Relaxed structures: Pt3PdNi4

In Pt3PdNi4, every Pd atom was replaced by Al, Fe, Cu or Ru. Each began in the structure of Pt3PdNi4, and the atoms and the lattice relaxed within its symmetry.

Pt3PdNi4 (Pmm2), spin-polarized, relaxed in HSE06 (doubtful):
{"group": "Pmm2", "cell": {"a": 2.714, "b": 3.649, "c": 10.928}, "sites": [["Ni", "1a", 0, 0, 0.2573], ["Ni", "1a", 0, 0, 0.5096], ["Ni", "1a", 0, 0, 0.7375], ["Ni", "1d", 0.5, 0.5, 0.6215], ["Pd", "1d", 0.5, 0.5, 0.1365], ["Pt", "1a", 0, 0, 0.9961], ["Pt", "1d", 0.5, 0.5, 0.3873], ["Pt", "1d", 0.5, 0.5, 0.8541]]}

Pt3AlNi4 (Pmm2), spin-polarized, relaxed in HSE06 (doubtful):
{"group": "Pmm2", "cell": {"a": 2.737, "b": 3.607, "c": 10.782}, "sites": [["Al", "1d", 0.5, 0.5, 0.1318], ["Ni", "1a", 0, 0, 0.2577], ["Ni", "1a", 0, 0, 0.5067], ["Ni", "1a", 0, 0, 0.7367], ["Ni", "1d", 0.5, 0.5, 0.62], ["Pt", "1a", 0, 0, 0.0161], ["Pt", "1d", 0.5, 0.5, 0.3754], ["Pt", "1d", 0.5, 0.5, 0.8556]]}

Pt3FeNi4 (Pmm2), spin-polarized, relaxed in HSE06 (doubtful):
{"group": "Pmm2", "cell": {"a": 2.699, "b": 3.629, "c": 10.804}, "sites": [["Fe", "1d", 0.5, 0.5, 0.1333], ["Ni", "1a", 0, 0, 0.2575], ["Ni", "1a", 0, 0, 0.5049], ["Ni", "1a", 0, 0, 0.7362], ["Ni", "1d", 0.5, 0.5, 0.621], ["Pt", "1a", 0, 0, 0.0096], ["Pt", "1d", 0.5, 0.5, 0.3807], ["Pt", "1d", 0.5, 0.5, 0.8568]]}

Pt3CuNi4 (Pmm2), spin-polarized, relaxed in HSE06 (doubtful):
{"group": "Pmm2", "cell": {"a": 2.681, "b": 3.702, "c": 10.63}, "sites": [["Cu", "1d", 0.5, 0.5, 0.1298], ["Ni", "1a", 0, 0, 0.2536], ["Ni", "1a", 0, 0, 0.508], ["Ni", "1a", 0, 0, 0.7406], ["Ni", "1d", 0.5, 0.5, 0.6219], ["Pt", "1a", 0, 0, 0.009], ["Pt", "1d", 0.5, 0.5, 0.3774], ["Pt", "1d", 0.5, 0.5, 0.8597]]}

Pt3RuNi4 (Pmm2), spin-polarized, relaxed in r2SCAN (doubtful):
{"group": "Pmm2", "cell": {"a": 2.66, "b": 3.648, "c": 10.658}, "sites": [["Ni", "1a", 0, 0, 0.2554], ["Ni", "1a", 0, 0, 0.5079], ["Ni", "1a", 0, 0, 0.7333], ["Ni", "1d", 0.5, 0.5, 0.6204], ["Pt", "1a", 0, 0, 0.0061], ["Pt", "1d", 0.5, 0.5, 0.3834], ["Pt", "1d", 0.5, 0.5, 0.8568], ["Ru", "1d", 0.5, 0.5, 0.1367]]}

Pt3RuNi4 (Pmm2), spin-polarized, relaxed in HSE06 (doubtful):
{"group": "Pmm2", "cell": {"a": 2.674, "b": 3.712, "c": 10.729}, "sites": [["Ni", "1a", 0, 0, 0.2548], ["Ni", "1a", 0, 0, 0.5037], ["Ni", "1a", 0, 0, 0.7398], ["Ni", "1d", 0.5, 0.5, 0.6221], ["Pt", "1a", 0, 0, 0.007], ["Pt", "1d", 0.5, 0.5, 0.3831], ["Pt", "1d", 0.5, 0.5, 0.859], ["Ru", "1d", 0.5, 0.5, 0.1306]]}
